Relaxed structures: W2Mo

One point defect at a time was put into W2Mo: W vacancy; Mo-on-W antisite. The perfect cell has 27 atoms. Its lattice was held, and the atoms relaxed.

W2Mo (P-3m1), relaxed in PBE (VASP):
{"group": "P-3m1", "cell": {"a": 4.495, "c": 2.752}, "sites": [["Mo", "1b", 0, 0, 0.5], ["W", "2d", "1/3", "2/3", 0.8311]]}

A neutral W vacancy in W2Mo (P-3m1), 27-atom cell, relaxed in PBE (VASP):
{"group": "R3m", "cell": {"a": 13.485, "c": 8.257}, "sites": [["Mo", "9b", 0.2197, 0.1099, 0.6098], ["Mo", "9b", 0.2205, 0.1103, 0.2784], ["Mo", "9b", 0.2216, 0.4432, 0.6114], ["W", "3a", 0, 0, 0.0538], ["W", "3a", 0, 0, 0.7199], ["W", "9b", 0.1097, 0.5548, 0.5004], ["W", "9b", 0.1097, 0.2195, 0.1687], ["W", "9b", 0.1106, 0.2213, 0.5005], ["W", "18c", 0.0013, 0.3347, 0.0551]]}

A neutral Mo-on-W antisite in W2Mo (P-3m1), 27-atom cell, relaxed in PBE (VASP):
{"group": "R3m", "cell": {"a": 13.485, "c": 8.257}, "sites": [["Mo", "3a", 0, 0, 0.3883], ["Mo", "9b", 0.2221, 0.111, 0.2778], ["Mo", "9b", 0.2222, 0.1111, 0.6111], ["Mo", "9b", 0.2222, 0.4444, 0.6112], ["W", "3a", 0, 0, 0.0548], ["W", "3a", 0, 0, 0.7215], ["W", "9b", 0.111, 0.222, 0.5007], ["W", "9b", 0.1111, 0.5555, 0.5006], ["W", "9b", 0.1111, 0.2222, 0.1674], ["W", "18c", 0, 0.3332, 0.3881]]}
